Relaxed structures: MgSc2Ga2

In MgSc2Ga2, one Mg atom in 6 was replaced by Al or Pb. All runs used one cell of 30 atoms, in which the atoms and the lattice relaxed.

Al substituting for Mg in MgSc2Ga2 (P4/mbm), 1 in 6, relaxed in PBEsol (VASP):
{"group": "P4/m", "cell": {"a": 7.12, "c": 11.355}, "sites": [["Al", "1c", 0.5, 0.5, 0], ["Ga", "4j", 0.1234, 0.3731, 0], ["Ga", "8l", 0.124, 0.3753, 0.3328], ["Mg", "1a", 0, 0, 0], ["Mg", "2g", 0, 0, 0.3287], ["Mg", "2h", 0.5, 0.5, 0.3399], ["Sc", "4k", 0.1698, 0.6787, 0.5], ["Sc", "8l", 0.1814, 0.6673, 0.1658]]}

Pb substituting for Mg in MgSc2Ga2 (P4/mbm), 1 in 6, relaxed in PBEsol (VASP):
{"group": "P4/m", "cell": {"a": 7.205, "c": 11.241}, "sites": [["Ga", "4j", 0.1104, 0.3667, 0], ["Ga", "8l", 0.1247, 0.3772, 0.3335], ["Mg", "1a", 0, 0, 0], ["Mg", "2g", 0, 0, 0.3307], ["Mg", "2h", 0.5, 0.5, 0.3469], ["Pb", "1c", 0.5, 0.5, 0], ["Sc", "4k", 0.1685, 0.6811, 0.5], ["Sc", "8l", 0.1786, 0.6715, 0.1679]]}
